Relaxed structures: Nb3W5

In Nb3W5, every Nb atom was replaced by Ti or Mo. Each began in the structure of Nb3W5, and the atoms and the lattice relaxed within its symmetry.

Nb3W5 (Im-3m), relaxed in r2SCAN+D3(BJ)-ATM:
{"group": "Im-3m", "cell": {"a": 6.407}, "sites": [["Nb", "6b", 0, 0, 0.5], ["W", "2a", 0, 0, 0], ["W", "8c", 0.25, 0.25, 0.25]]}

Nb3W5 (Im-3m), relaxed in HSE03+SOC:
{"group": "Im-3m", "cell": {"a": 6.408}, "sites": [["Nb", "6b", 0, 0, 0.5], ["W", "2a", 0, 0, 0], ["W", "8c", 0.25, 0.25, 0.25]]}

Ti3W5 (Im-3m), relaxed in PBEsol:
{"group": "Im-3m", "cell": {"a": 6.282}, "sites": [["Ti", "6b", 0, 0, 0.5], ["W", "2a", 0, 0, 0], ["W", "8c", 0.25, 0.25, 0.25]]}

Ti3W5 (Im-3m), relaxed in r2SCAN+D3(BJ)-ATM:
{"group": "Im-3m", "cell": {"a": 6.306}, "sites": [["Ti", "6b", 0, 0, 0.5], ["W", "2a", 0, 0, 0], ["W", "8c", 0.25, 0.25, 0.25]]}

Ti3W5 (Im-3m), relaxed in HSE06:
{"group": "Im-3m", "cell": {"a": 6.318}, "sites": [["Ti", "6b", 0, 0, 0.5], ["W", "2a", 0, 0, 0], ["W", "8c", 0.25, 0.25, 0.25]]}

Ti3W5 (Im-3m), relaxed in HSE03+SOC:
{"group": "Im-3m", "cell": {"a": 6.324}, "sites": [["Ti", "6b", 0, 0, 0.5], ["W", "2a", 0, 0, 0], ["W", "8c", 0.25, 0.25, 0.25]]}

Mo3W5 (Im-3m), relaxed in r2SCAN:
{"group": "Im-3m", "cell": {"a": 6.325}, "sites": [["Mo", "6b", 0, 0, 0.5], ["W", "2a", 0, 0, 0], ["W", "8c", 0.25, 0.25, 0.25]]}

Mo3W5 (Im-3m), relaxed in PBEsol:
{"group": "Im-3m", "cell": {"a": 6.291}, "sites": [["Mo", "6b", 0, 0, 0.5], ["W", "2a", 0, 0, 0], ["W", "8c", 0.25, 0.25, 0.25]]}

Mo3W5 (Im-3m), relaxed in r2SCAN+D3(BJ)-ATM:
{"group": "Im-3m", "cell": {"a": 6.312}, "sites": [["Mo", "6b", 0, 0, 0.5], ["W", "2a", 0, 0, 0], ["W", "8c", 0.25, 0.25, 0.25]]}

Mo3W5 (Im-3m), relaxed in HSE06:
{"group": "Im-3m", "cell": {"a": 6.306}, "sites": [["Mo", "6b", 0, 0, 0.5], ["W", "2a", 0, 0, 0], ["W", "8c", 0.25, 0.25, 0.25]]}

Mo3W5 (Im-3m), relaxed in HSE03+SOC:
{"group": "Im-3m", "cell": {"a": 6.312}, "sites": [["Mo", "6b", 0, 0, 0.5], ["W", "2a", 0, 0, 0], ["W", "8c", 0.25, 0.25, 0.25]]}

Mo3W5 (Im-3m), held on the lattice of Nb3W5, relaxed in r2SCAN:
{"group": "Im-3m", "cell": {"a": 6.422}, "sites": [["Mo", "6b", 0, 0, 0.5], ["W", "2a", 0, 0, 0], ["W", "8c", 0.25, 0.25, 0.25]]}

Mo3W5 (Im-3m), held on the lattice of Nb3W5, relaxed in PBEsol:
{"group": "Im-3m", "cell": {"a": 6.383}, "sites": [["Mo", "6b", 0, 0, 0.5], ["W", "2a", 0, 0, 0], ["W", "8c", 0.25, 0.25, 0.25]]}

Mo3W5 (Im-3m), held on the lattice of Nb3W5, relaxed in r2SCAN+D3(BJ)-ATM:
{"group": "Im-3m", "cell": {"a": 6.407}, "sites": [["Mo", "6b", 0, 0, 0.5], ["W", "2a", 0, 0, 0], ["W", "8c", 0.25, 0.25, 0.25]]}

Mo3W5 (Im-3m), held on the lattice of Nb3W5, relaxed in HSE06:
{"group": "Im-3m", "cell": {"a": 6.402}, "sites": [["Mo", "6b", 0, 0, 0.5], ["W", "2a", 0, 0, 0], ["W", "8c", 0.25, 0.25, 0.25]]}

Mo3W5 (Im-3m), held on the lattice of Nb3W5, relaxed in HSE03+SOC:
{"group": "Im-3m", "cell": {"a": 6.408}, "sites": [["Mo", "6b", 0, 0, 0.5], ["W", "2a", 0, 0, 0], ["W", "8c", 0.25, 0.25, 0.25]]}
